Relaxed structures: HfMoN2

The amount of V in HfMoN2 was varied, by putting it in place of one Mo atom in cells of 36 and 16 atoms. In each cell the atoms and the lattice relaxed.

V substituting for Mo in HfMoN2 (P-6m2), 11.1% V, relaxed in PBEsol (Quantum ESPRESSO):
{"group": "R3m", "cell": {"a": 8.906, "c": 16.467}, "sites": [["Hf", "9b", 0.1106, 0.5553, 0.2782], ["Hf", "9b", 0.1109, 0.2218, 0.2768], ["Hf", "9b", 0.111, 0.222, 0.945], ["Mo", "3a", 0, 0, 0.4441], ["Mo", "3a", 0, 0, 0.7779], ["Mo", "18c", 0, 0.3316, 0.1111], ["N", "9b", 0.2198, 0.1099, 0.0332], ["N", "9b", 0.2202, 0.1101, 0.189], ["N", "9b", 0.2216, 0.1108, 0.5231], ["N", "9b", 0.2217, 0.1109, 0.3656], ["N", "9b", 0.222, 0.111, 0.8567], ["N", "9b", 0.2221, 0.4442, 0.3658], ["V", "3a", 0, 0, 0.1111]]}

V substituting for Mo in HfMoN2 (P-6m2), 25% V, relaxed in PBEsol (Quantum ESPRESSO):
{"group": "P-6m2", "cell": {"a": 5.92, "c": 5.473}, "sites": [["Hf", "1f", "2/3", "1/3", 0.5], ["Hf", "3k", 0.166, 0.3319, 0.5], ["Mo", "3j", 0.5001, 0.0003, 0], ["N", "2h", "1/3", "2/3", 0.2353], ["N", "6n", 0.3302, 0.1651, 0.2336], ["V", "1a", 0, 0, 0]]}
